Relaxed structures: Sb2Sn2O7

In Sb2Sn2O7, every Sn atom was replaced by Si, Ti or Hf. Each began in the structure of Sb2Sn2O7, and the atoms and the lattice relaxed within its symmetry.

Sb2Sn2O7 (Fd-3m), unstable to distortion according to a learned potential, relaxed in PBEsol (our DFT code):
{"group": "Fd-3m", "origin": 2, "cell": {"a": 10.516}, "sites": [["O", "8b", 0.125, 0.125, 0.625], ["O", "48f", 0.0846, 0.375, 0.375], ["Sb", "16d", 0, 0, 0.5], ["Sn", "16c", 0, 0, 0]]}

Sb2Si2O7 (Fd-3m), unstable to distortion according to a learned potential, relaxed in r2SCAN (VASP):
{"group": "Fd-3m", "origin": 2, "cell": {"a": 9.72}, "sites": [["O", "8b", 0.125, 0.125, 0.625], ["O", "48f", 0.0657, 0.375, 0.375], ["Sb", "16d", 0, 0, 0.5], ["Si", "16c", 0, 0, 0]]}

Sb2Ti2O7 (Fd-3m), unstable to distortion according to a learned potential, relaxed in r2SCAN (VASP):
{"group": "Fd-3m", "origin": 2, "cell": {"a": 10.184}, "sites": [["O", "8b", 0.125, 0.125, 0.625], ["O", "48f", 0.0777, 0.375, 0.375], ["Sb", "16d", 0, 0, 0.5], ["Ti", "16c", 0, 0, 0]]}

Sb2Hf2O7 (Fd-3m), unstable to distortion according to a learned potential, relaxed in r2SCAN (VASP):
{"group": "Fd-3m", "origin": 2, "cell": {"a": 10.537}, "sites": [["Hf", "16c", 0, 0, 0], ["O", "8b", 0.125, 0.125, 0.625], ["O", "48f", 0.0842, 0.375, 0.375], ["Sb", "16d", 0, 0, 0.5]]}

Sb2Ti2O7 (Fd-3m), held on the lattice of Sb2Sn2O7, relaxed in PBEsol (our DFT code):
{"group": "Fd-3m", "origin": 2, "cell": {"a": 10.516}, "sites": [["O", "8b", 0.125, 0.125, 0.625], ["O", "48f", 0.0736, 0.375, 0.375], ["Sb", "16d", 0, 0, 0.5], ["Ti", "16c", 0, 0, 0]]}

Sb2Ti2O7 (Fd-3m), held on the lattice of Sb2Sn2O7, relaxed in r2SCAN (VASP):
{"group": "Fd-3m", "origin": 2, "cell": {"a": 10.519}, "sites": [["O", "8b", 0.125, 0.125, 0.625], ["O", "48f", 0.0741, 0.375, 0.375], ["Sb", "16d", 0, 0, 0.5], ["Ti", "16c", 0, 0, 0]]}
